Crystal record: Ga2Al2SbPAs2 (Ama2)

Ga2Al2SbPAs2 was derived from GaAlPAs (Pmm2; itself made from GaAlP2 by substitution) by replacing 50% of the P by Sb in an ordered pattern, then rearranging the P and As atoms into a pattern of space group Ama2.

VASP relaxed the cell in r2SCAN, with PBE PAW potentials (Al, P, Ga_d, As, Sb), a 450 eV cutoff, Gaussian smearing of 0.02 eV. That geometry also served for the hybrid PBE0@PBE (GPAW). A copy was also relaxed with PBEsol (VASP).

Computing times, on virtual CPUs of a shared AMD EPYC server
Method | k-points | One run
r2SCAN (VASP) | 4×4×4 | not given
PBEsol (VASP) | 4×4×4 | not given
TPSS (VASP) | 4×4×4 | not given
PBE0@PBE (GPAW) | 2×2×2 | 96 s on 4 CPUs
One run is the wall time to compute the 16-atom cell from scratch, at fixed geometry with those k-points, plus any analysis of its bands, orbitals and charges, which differs between methods.

The formation energy's elemental references include orthorhombic P.

Property | Method and value
Band gap (eV) | r2SCAN gives 1.05, PBE0@PBE gives 2.05, PBEsol gives 0.66
Formation energy (eV/atom) | r2SCAN gives −0.451, PBEsol gives −0.303
Volume per atom (Å³) | r2SCAN gives 23.63, PBEsol gives 23.54
Harmonic-mean electron mass (m_e) | r2SCAN gives 0.159, PBEsol gives 0.144

In r2SCAN the gap is indirect; the valence edge is mainly As p and Sb p.

At 0 K, the machine-learned potential PET-OMat-S finds no imaginary vibration at the zone centre. In r2SCAN another ordering, of space group Fmm2, lies 12 meV/atom lower.

The crystal is orthorhombic (Ama2). Its primitive cell in POSCAR format:
Ga2Al2SbPAs2
1.0
0 -4.063 -5.732
0 -4.063 5.732
-8.1186 0 0
Al Sb As Ga P
4 2 4 4 2
Direct
0.4906 0.982 0.75
0.9968 0.4778 0.25
0.518 0.0094 0.25
0.0222 0.5032 0.75
0.1249 0.8744 0.25
0.6256 0.3751 0.75
0.1237 0.8743 0.75
0.6257 0.3763 0.25
0.6245 0.8755 0
0.6245 0.8755 0.5
0.9987 0.0114 0.9887
0.4886 0.5013 0.4887
0.9987 0.0114 0.5113
0.4886 0.5013 0.0113
0.1245 0.3755 0.5
0.1245 0.3755 0